Monoclinic Al2SeSCl2 from first principles

This crystal was modelled from AlSCl (P3m1) by replacing 50% of the S by Se in an ordered pattern.

How was it computed?
HSE06+D3: hybrid DFT (VASP), gave the structure
G0W0@HSE06: many-body GW (VASP), at the HSE06+D3 geometry
r2SCAN+D3(BJ): meta-GGA DFT (VASP), relaxed for itself

Computing times, on virtual CPUs of a shared Intel Xeon server
Method | k-points | One run
HSE06+D3 (VASP) | 3×4×3 | 5 min on 1 CPU
r2SCAN+D3(BJ) (VASP) | 4×6×4 | 1.8 min on 1 CPU
TASK (VASP) | 4×6×4 | 82 s on 1 CPU
r2SCAN+D4 (VASP) | 4×6×4 | 1.7 min on 1 CPU
MN12-SX (VASP) | 3×4×3 | 6.9 min on 2 CPUs
G0W0@HSE06 (VASP) | 2×4×2 | 10 min on 16 CPUs
QSGW (VASP) | 2×3×2 | 24 min on 8 CPUs
G0W0+BSE (VASP) | 5×8×5 | 14 min on 16 CPUs
One run is the wall time to compute the 6-atom cell from scratch, at fixed geometry with those k-points, plus any analysis of its bands, orbitals and charges, which differs between methods. Semilocal runs correct the energies, forces and stresses of HSE06+D3 (VASP) for a coarse k-mesh, and a single run's time leaves them out. The time of a method with +BSE in its name includes its semilocal bands and screening, but not the run whose gap it borrows.

The G0W0@HSE06 gap is rough, as its basis and k-mesh aren't fully converged. The formation energy's elemental references include the S8 molecule. Optical values are for the mean permittivity over polarisations, from direct transitions, broadened by 0.1 eV or more, and lack excitons, local fields and phonons. They have a k-mesh of their own (8×12×8), which can leave them a few per cent off. For G0W0@HSE06 they come from the transitions of r2SCAN+D3(BJ), all moved by the difference between the direct gaps, which can jump by a few tenths of an eV where that gap changes its k-point or its bands. For HSE06+D3 they come from its own bands, often on a coarser mesh. The onset of absorption is not the band gap. In tests on known crystals, it was typically 23% too low in PBEsol and 8% too low in r2SCAN, but 9% too high with the hybrid HSE06. In tests on transparent crystals, the index at 589 nm was typically 11% too high in PBEsol and 6% too high in r2SCAN, and 3 or 4% off with the hybrid HSE06. HSE06+D3 (VASP): In tests on layered crystals, this functional mostly had a layer's own lattice within 1%, but put the layers 2 to 3% too far apart. The HSE06+D3 k-mesh is coarse, which can put its gap about 0.05 eV off.

Where are the atoms?
The crystal is monoclinic (Pm). Its primitive cell in fractional coordinates:
a, b, c = 6.409, 3.702, 6.407 Å; α, β, γ = 90°, 90°, 90°
Al 0.0013 0 0.9953
Al 0.0003 0.5 0.5042
Se 0.1729 0.5 0.1667
S 0.1442 0 0.6662
Cl 0.6771 0 0.0003
Cl 0.6761 0.5 0.5005

What does the calculation predict?
Property | HSE06+D3 | G0W0@HSE06 | r2SCAN+D3(BJ)
Band gap (eV) | 4.70 | 6.00 | 4.16
Formation energy (eV/atom) | n/a | n/a | −1.445
Volume per atom (Å³) | 25.33 | n/a | 24.38
Onset of strong absorption (10 per μm), in eV | 5.40 | 6.63 | 4.98
Reflectance at 589 nm (%) | 10.6 | 9.6 | 12.2
Refractive index at 589 nm | 1.97 | 1.90 | 2.07

In HSE06+D3 the gap is direct; the valence edge is mainly Se p and Cl p. QSGW tends to overestimate gaps. The self-consistent QSGW in the program VASP gives a band gap of 6.26 eV. Excitons were added by the Bethe-Salpeter equation (G0W0+BSE, in VASP), on PBEsol bands moved rigidly to the gap of G0W0@HSE06. In tests, such excitons' binding energies lay up to 35% above those of published calculations. The ions are held still. In a polar crystal their screening weakens the real binding, at times severalfold if it is well under 1 eV. The equation's k-mesh and limited bands can put its refractive index 5% off, or 10% near the absorption edge. Too narrow a borrowed gap puts the excitons too low by as much, and an index too high. In G0W0+BSE, the lowest direct exciton's binding energy is 0.54 eV and the mean refractive index at 589 nm is 2.00. The binding energy counts from the smallest direct gap, and that exciton is dark or weak.

What is known of its stability?
At 0 K, rev-vdW-DF2 in the program VASP finds no imaginary vibration at the zone centre.